Mg4AlGa3S10 (Cm)

This crystal was derived from Mg2Ga2S5 (P-3m1) by replacing 25% of the Ga by Al in an ordered pattern.

We optimised the atoms and lattice with plane-wave r2SCAN+D3(BJ) in VASP, keeping the symmetry. We then ran the hybrid HSE06+D3(BJ) (VASP) on the result. For comparison we relaxed it with rev-vdW-DF2 (VASP).

Computing times, on virtual CPUs of a shared Intel Xeon server
Method | k-points | One run
r2SCAN+D3(BJ) (VASP) | 5×5×5 | not given
r2SCAN+D3(BJ) (GPAW) | 5×5×5 | 26 min on 8 CPUs
rev-vdW-DF2 (VASP) | 5×5×5 | not given
revTPSS (VASP) | 5×5×5 | not given
TM (VASP) | 5×5×5 | not given
HSE06+D3(BJ) (VASP) | 3×3×3 | not given
One run is the wall time to compute the 18-atom cell from scratch, at fixed geometry with those k-points, plus any analysis of its bands, orbitals and charges, which differs between methods.

The formation energy's elemental references include the S8 molecule.

The crystal is monoclinic (Cm). Its primitive cell in POSCAR format:
Mg4AlGa3S10
1.0
-1.8397 3.1865 0
5.5108 3.1816 -0.0013
-3.6726 0.0039 -15.1605
Mg S Al Ga
4 10 1 3
Direct
0.0493 0.2846 0.9014
0.5495 0.7834 0.901
0.9503 0.7186 0.0995
0.4505 0.2138 0.099
0 0.9999 0
0.4999 0.5003 0.0003
0.198 0.1352 0.604
0.6981 0.6353 0.6039
0.803 0.8657 0.394
0.3025 0.3623 0.3951
0.4053 0.9275 0.1893
0.9068 0.4264 0.1863
0.5934 0.0737 0.8131
0.0935 0.5735 0.8129
0.3342 0.9995 0.3316
0.8352 0.4973 0.3296
0.6652 0.0014 0.6697
0.1653 0.5015 0.6695

At 0 K, the machine-learned potential MACE-MPA-0+D3(BJ) finds no imaginary vibration in a supercell of 72 atoms.

Method | Band gap (eV) | Formation energy (eV/atom) | Volume per atom (Å³) | Harmonic-mean electron mass (m_e)
r2SCAN+D3(BJ) | 1.95 | −1.337 | 19.72 | 0.279
HSE06+D3(BJ) | 2.55 | n/a | n/a | n/a
rev-vdW-DF2 | 1.31 | −1.218 | 20.08 | 0.232

In r2SCAN+D3(BJ) the gap is direct in this ordered cell; the valence edge is mainly S p; the conduction edge is mainly Ga s and S s.